Relaxed structures: NaNiSe2

Films of NaNiSe2 with (001) faces were cut to different thicknesses. Each has the bulk's composition, and bare surfaces. Indices refer to the conventional cell of the ordered crystal (C2/c). The in-plane lattice was held at the bulk's, and all atoms relaxed.

The (001) surface of NaNiSe2 (C2/c), 4.9 Å film, relaxed in PBEsol (VASP):
8
Lattice="6.0121 0.0006 0 -2.0848 5.6391 0 0 0 16.8273" pbc="T T F"
Se 4.031 3.641 6.57
Na 1.059 3.925 7.035
Ni -1.61 5.483 7.705
Se 2.273 1.155 7.759
Se 4.912 0.53 9.068
Ni 0.698 1.84 9.122
Na 4.041 3.399 9.792
Se 1.069 3.683 10.257

The (001) surface of NaNiSe2 (C2/c), 7.3 Å film, relaxed in PBEsol (VASP):
12
Lattice="6.0121 0.0006 0 -2.0848 5.6391 0 0 0 19.2647" pbc="T T F"
Se 3.745 3.65 6.587
Na 0.758 3.627 6.899
Ni -1.755 5.44 7.741
Se 2.173 1.011 7.817
Se 4.772 0.376 9.183
Ni 0.788 1.327 9.632
Na 4.034 3.254 9.632
Se 0.977 3.559 10.082
Se 1.565 0.138 11.447
Ni 2.06 2.286 11.524
Na 4.633 0.558 12.366
Se 3.562 3.388 12.678
